SrCaPd2Al4Si2 (C2)

SrCaPd2Al4Si2 was derived from CaPdGa2Si (Imm2) by replacing 50% of the Ca by Sr in an ordered pattern, then replacing Ga by Al.

Our DFT code relaxed the cell in r2SCAN, with our DFT code's soft PAW datasets, plane waves to 500 eV, Gaussian smearing of 0.1 eV. A copy was also relaxed with PBEsol (our DFT code), the machine-learned potential PET-OMAD-S and the hybrid HSEsol (our DFT code).

Computing times, on virtual CPUs of a shared AMD EPYC server
Method | k-points | One run
r2SCAN (our DFT code) | 6×5×6 | 1.7 min on 1 CPU
PBEsol (our DFT code) | 6×5×6 | 69 s on 1 CPU
r2SCAN+SOC (our DFT code) | 6×5×6 | 2 min on 2 CPUs
r2SCAN-L (VASP) | 6×5×6 | not given
HSEsol (our DFT code) | 6×5×6 | 1.7 min on 4 CPUs
HSE06 (our DFT code) | 6×5×6 | 1.7 min on 4 CPUs
PET-OMAD-S | n/a | under 1 s on 1 CPU
One run is the wall time to compute the 10-atom cell from scratch, at fixed geometry with those k-points, plus any analysis of its bands, orbitals and charges, which differs between methods.

HSEsol tends to make a metal's bands too wide and its moments too large, so a GGA is often nearer to measurement. HSEsol is HSE06's screened hybrid on PBEsol in place of PBE. The density of states is a broadened average over interpolated bands, and can be 20% or more from the value at the Fermi level itself.

The crystal is monoclinic, C2 (No. 5), with a = 5.910 Å, b = 11.000 Å, c = 5.875 Å, β = 92.9°. Its sites are Si 2b (0, 0.8878, 1/2), 2a (0, 0.3883, 0); Sr 2a (0, 0.9971, 0); Ca 2b (0, 0.4964, 1/2); Al 2a (0, 0.6186, 0), 2b (0, 0.1157, 1/2), 4c (0.248, 0.2556, 0.253); Pd 4c (0.247, 0.2581, 0.746).

Method | Formation energy (eV/atom) | Volume per atom (Å³) | Bulk modulus (GPa) | Density of states at E_F (states/eV per atom)
r2SCAN | −0.602 | 19.07 | n/a | 0.27
PBEsol | −0.589 | 18.66 | n/a | 0.29
PET-OMAD-S | −0.573 | 18.66 | 82 | n/a
HSEsol | n/a | 18.64 | n/a | 0.22

It has no band gap in r2SCAN, and the states at the Fermi level are mainly Al p and Si p. It has none in HSEsol or HSE06 either.

At 0 K, PET-OMAD-S finds no imaginary vibration in a supercell of 80 atoms.